Relaxed structures: Co8Al

In Co8Al, the spins of the Co atoms were started parallel, alternating in sign from one plane of Co to the next, or absent. The atoms, the lattice and the sizes of the moments relaxed in each state.

Co8Al (I4/mmm), spins ferromagnetic, relaxed in PBEsol (VASP):
{"group": "I4/mmm", "cell": {"a": 7.409, "c": 3.474}, "sites": [["Al", "2a", 0, 0, 0], ["Co", "8h", 0.1725, 0.1725, 0.5], ["Co", "8i", 0, 0.3395, 0]]}

Co8Al (I4/mmm), spins ferromagnetic, relaxed in r2SCAN (GPAW):
{"group": "I4/mmm", "cell": {"a": 7.523, "c": 3.559}, "sites": [["Al", "2a", 0, 0, 0], ["Co", "8h", 0.171, 0.171, 0.5], ["Co", "8i", 0, 0.3384, 0]]}

Co8Al (I4/mmm), spins alternating (001) planes, relaxed in PBEsol (VASP):
{"group": "I4/mmm", "cell": {"a": 7.304, "c": 3.442}, "sites": [["Al", "2a", 0, 0, 0], ["Co", "8h", 0.1724, 0.1724, 0.5], ["Co", "8i", 0, 0.3369, 0]]}

Co8Al (I4/mmm), no spin, relaxed in PBEsol (VASP):
{"group": "I4/mmm", "cell": {"a": 7.304, "c": 3.443}, "sites": [["Al", "2a", 0, 0, 0], ["Co", "8h", 0.1724, 0.1724, 0.5], ["Co", "8i", 0, 0.3369, 0]]}

Co8Al (I4/mmm), no spin, relaxed in r2SCAN (GPAW):
{"group": "I4/mmm", "cell": {"a": 7.343, "c": 3.46}, "sites": [["Al", "2a", 0, 0, 0], ["Co", "8h", 0.1723, 0.1723, 0.5], ["Co", "8i", 0, 0.3362, 0]]}
